Relaxed structures: Ba2BiNbO6

In Ba2BiNbO6, one Bi atom in 4 was replaced by Mg, Ge or Zr. All runs used one cell of 40 atoms, in which the atoms and the lattice relaxed.

Ba2BiNbO6 (C2/c), relaxed in r2SCAN:
{"group": "C2/c", "cell": {"a": 8.525, "b": 8.673, "c": 8.525, "beta": 90.0}, "sites": [["Ba", "4e", 0, 0.0003, 0.75], ["Ba", "4e", 0, 0.4997, 0.25], ["Bi", "4d", 0.25, 0.25, 0.5], ["Nb", "4c", 0.25, 0.25, 0], ["O", "8f", 0.0206, 0.2489, 0.0471], ["O", "8f", 0.2029, 0.2499, 0.7706], ["O", "8f", 0.2488, 0.4805, 0.0001]]}

Mg substituting for Bi in Ba2BiNbO6 (C2/c), 1 in 4, relaxed in r2SCAN:
{"group": "P-1", "cell": {"a": 8.447, "b": 8.494, "c": 10.328, "alpha": 114.03, "beta": 113.83, "gamma": 90.13}, "sites": [["Ba", "2i", 0.1245, 0.1252, 0.7608], ["Ba", "2i", 0.1249, 0.6417, 0.7599], ["Ba", "2i", 0.3586, 0.3589, 0.2399], ["Ba", "2i", 0.3606, 0.8818, 0.2401], ["Bi", "1e", 0.5, 0.5, 0], ["Bi", "2i", 0.2456, 0.7462, 0.4979], ["Mg", "1a", 0, 0, 0], ["Nb", "1c", 0, 0.5, 0], ["Nb", "1d", 0.5, 0, 0], ["Nb", "2i", 0.2466, 0.2491, 0.496], ["O", "2i", 0.0032, 0.7958, 0.5295], ["O", "2i", 0.0055, 0.2637, 0.0025], ["O", "2i", 0.0778, 0.6192, 0.2322], ["O", "2i", 0.1411, 0.1263, 0.2578], ["O", "2i", 0.205, 0.4788, 0.4842], ["O", "2i", 0.2507, 0.5252, 0.0396], ["O", "2i", 0.2574, 0.9911, 0.9914], ["O", "2i", 0.2853, 0.0238, 0.5045], ["O", "2i", 0.3272, 0.3751, 0.7275], ["O", "2i", 0.397, 0.8656, 0.7655], ["O", "2i", 0.4843, 0.2979, 0.515], ["O", "2i", 0.4859, 0.2225, 0.9816]]}

Mg substituting for Bi in Ba2BiNbO6 (C2/c), 1 in 4, relaxed in PBEsol:
{"group": "P-1", "cell": {"a": 8.389, "b": 8.449, "c": 10.251, "alpha": 113.98, "beta": 113.69, "gamma": 90.2}, "sites": [["Ba", "2i", 0.1248, 0.6429, 0.7592], ["Ba", "2i", 0.1255, 0.1264, 0.7618], ["Ba", "2i", 0.3567, 0.3573, 0.2399], ["Ba", "2i", 0.3589, 0.8827, 0.239], ["Bi", "1e", 0.5, 0.5, 0], ["Bi", "2i", 0.2466, 0.7463, 0.4973], ["Mg", "1a", 0, 0, 0], ["Nb", "1c", 0, 0.5, 0], ["Nb", "1d", 0.5, 0, 0], ["Nb", "2i", 0.2465, 0.2498, 0.4971], ["O", "2i", 0.0043, 0.8028, 0.5329], ["O", "2i", 0.0054, 0.2635, 0.0032], ["O", "2i", 0.0691, 0.6192, 0.2314], ["O", "2i", 0.1441, 0.1251, 0.2582], ["O", "2i", 0.1989, 0.4774, 0.4818], ["O", "2i", 0.2549, 0.529, 0.048], ["O", "2i", 0.256, 0.9904, 0.9896], ["O", "2i", 0.2947, 0.0271, 0.5095], ["O", "2i", 0.3208, 0.379, 0.7286], ["O", "2i", 0.3999, 0.8581, 0.7657], ["O", "2i", 0.4828, 0.2187, 0.9734], ["O", "2i", 0.4857, 0.3064, 0.5185]]}

Ge substituting for Bi in Ba2BiNbO6 (C2/c), 1 in 4, spin-polarized, relaxed in r2SCAN:
40
Lattice="8.6326 0.1251 -0.0346 -0.1269 -8.7008 0.1027 4.4141 4.5154 -8.4819" pbc="T T T"
Nb 10.852 2.428 -8.48
Bi 10.567 -1.963 -8.427
O 6.524 -3.882 -8.322
Nb 6.534 -2.015 -8.348
O 4.782 -1.813 -7.62
O 6.478 2.395 -6.783
O 7.396 -1.852 -6.603
O 10.78 2.485 -6.528
Ba 4.362 -4.282 -6.401
Ba 8.539 -4.294 -6.396
Ba 4.486 0.471 -6.421
Ba 8.787 0.322 -6.304
O 10.666 -2.451 -5.992
O 6.479 -4.224 -4.581
O 8.485 -6.182 -4.453
O 4.57 -6.186 -4.431
O 6.681 0.529 -4.417
Bi 6.568 -2.047 -4.31
Nb 6.456 -6.265 -4.162
Nb 10.707 -2.121 -4.189
O 10.552 -0.182 -4.096
Bi 10.594 -6.261 -3.965
O 3.948 -2.219 -3.919
O 8.655 -2.15 -3.824
O 2.018 -4.224 -3.664
O 6.507 -5.991 -2.35
Ba 4.358 -4.218 -2.131
O 6.311 -2.135 -2.048
Ba 4.124 -0.204 -2.019
Ba 8.704 -0.02 -1.995
Ba 8.578 -4.109 -1.902
O 1.38 -6.516 -1.787
O 2.028 -2.023 -1.644
O 4.029 -6.485 -0.76
O 6.075 -0.14 -0.113
O 2.155 -4.277 -0.005
O 6.44 -4.057 0.014
Ge 2.443 -2.507 0.009
O 4.223 -2.272 -0.013
O 8.31 -1.953 -0.014

Ge substituting for Bi in Ba2BiNbO6 (C2/c), 1 in 4, spin-polarized, relaxed in PBEsol:
40
Lattice="8.5102 0.0962 -0.0085 -0.0972 -8.6038 0.0596 4.3126 4.4106 -8.3909" pbc="T T T"
O 8.492 2.154 -8.377
Nb 6.395 -2.073 -8.318
Bi 10.532 -1.991 -8.343
O 10.721 0.347 -8.286
O 6.403 -3.952 -8.248
O 4.601 -1.899 -7.574
O 6.35 2.279 -6.653
O 7.213 -1.881 -6.518
Ba 4.288 -4.329 -6.365
Ba 8.415 -4.289 -6.363
Ba 4.39 0.364 -6.361
O 10.629 2.422 -6.412
Ba 8.62 0.262 -6.255
O 10.52 -2.423 -5.966
O 6.346 -4.264 -4.584
O 8.442 2.424 -4.532
O 4.452 -6.231 -4.391
Bi 6.443 -2.036 -4.311
O 6.548 0.419 -4.328
Nb 6.36 -6.251 -4.148
Nb 10.571 -2.114 -4.149
O 10.42 -0.148 -4.072
Bi 1.978 -6.376 -3.966
O 3.944 -2.13 -3.9
O 8.559 -2.138 -3.786
O 2.044 -4.15 -3.66
O 6.412 -5.969 -2.325
Ba 4.286 -4.177 -2.107
O 6.232 -2.192 -1.98
Ba 4.102 -0.191 -1.98
Ba 8.57 -0.063 -1.974
Ba 8.485 -4.085 -1.915
O 1.304 -6.476 -1.789
O 2.039 -1.982 -1.685
O 3.926 -6.401 -0.74
O 6.067 -0.146 -0.122
O 2.075 -4.235 -0.036
Ge 2.365 -2.448 0.009
Nb 6.378 -2.089 0.007
O 8.269 -1.975 0.001

Zr substituting for Bi in Ba2BiNbO6 (C2/c), 1 in 4, spin-polarized, relaxed in r2SCAN:
40
Lattice="8.4999 0.0237 -0.0402 -0.0239 -8.5859 -0.0062 4.3026 4.2987 -8.5002" pbc="T T T"
O 6.465 -0.041 -8.506
O 8.541 2.21 -8.457
O 10.597 0.144 -8.356
O 4.477 -2.072 -8.02
O 6.899 -2.143 -6.614
O 10.785 2.327 -6.566
Ba 4.289 -4.35 -6.452
Ba 8.531 -4.366 -6.478
Ba 8.537 0.047 -6.462
Ba 4.285 0.128 -6.425
O 6.32 2.177 -6.419
O 10.326 -2.25 -6.203
O 8.445 1.933 -4.593
O 6.78 -4.366 -4.434
Nb 6.401 -6.381 -4.283
O 3.98 -2.587 -4.309
Bi 6.457 -2.19 -4.341
Nb 10.611 -2.159 -4.293
O 6.143 0.294 -4.284
Bi 10.553 -6.352 -4.235
O 4.535 -5.976 -4.227
O 2.395 -0.272 -4.245
O 10.236 -4.174 -4.142
O 8.594 -1.887 -3.977
O 6.688 -6.291 -2.373
Ba 4.222 -4.212 -2.084
Ba 8.481 -4.173 -2.1
O 2.218 -2.159 -2.111
Ba 4.249 -0.104 -2.105
Ba 8.495 0 -2.108
O 6.254 -2.282 -2.006
O 1.613 -6.427 -1.923
O 4.034 -6.494 -0.517
O 6.433 -0.098 -0.215
O 8.495 -2.165 -0.115
O 2.046 -8.532 -0.03
Nb 2.104 -6.426 -0.018
Bi 6.354 -6.42 -0.039
Zr 2.117 -2.132 -0.015
Nb 6.366 -2.127 -0.035

Zr substituting for Bi in Ba2BiNbO6 (C2/c), 1 in 4, spin-polarized, relaxed in PBEsol:
40
Lattice="8.4231 0.0141 -0.0412 -0.0142 -8.4985 -0.0195 4.2602 4.237 -8.4677" pbc="T T T"
O 8.499 2.179 -8.405
O 10.497 0.153 -8.312
O 4.417 -2.062 -7.991
O 6.839 -2.137 -6.596
O 10.718 2.305 -6.528
Ba 4.28 -4.324 -6.427
Ba 8.458 -4.345 -6.444
Ba 8.452 0.002 -6.448
Ba 4.255 0.103 -6.406
O 6.231 2.124 -6.386
O 10.206 -2.227 -6.196
O 8.338 1.812 -4.587
O 6.748 -4.368 -4.437
Nb 6.354 -6.34 -4.286
O 3.981 -2.59 -4.336
Bi 6.369 -2.151 -4.317
Nb 10.515 -2.146 -4.279
O 5.997 0.241 -4.256
Bi 10.501 -6.334 -4.249
O 4.464 -5.91 -4.189
O 2.463 -0.242 -4.25
O 10.12 -4.117 -4.129
O 8.544 -1.799 -3.958
O 6.663 -6.258 -2.369
Ba 4.165 -4.176 -2.097
Ba 8.411 -4.141 -2.122
O 2.23 -2.125 -2.119
Ba 4.205 -0.105 -2.099
Ba 8.431 0.011 -2.097
O 6.165 -2.292 -2.018
O 1.609 -6.361 -1.928
O 4.03 -6.438 -0.533
O 6.385 -0.14 -0.234
O 8.383 -2.166 -0.141
O 2.031 -8.456 -0.036
Nb 2.093 -6.369 -0.028
Bi 6.303 -6.361 -0.049
O 2.155 -4.28 -0.021
Zr 2.1 -2.12 -0.019
Nb 6.311 -2.112 -0.039
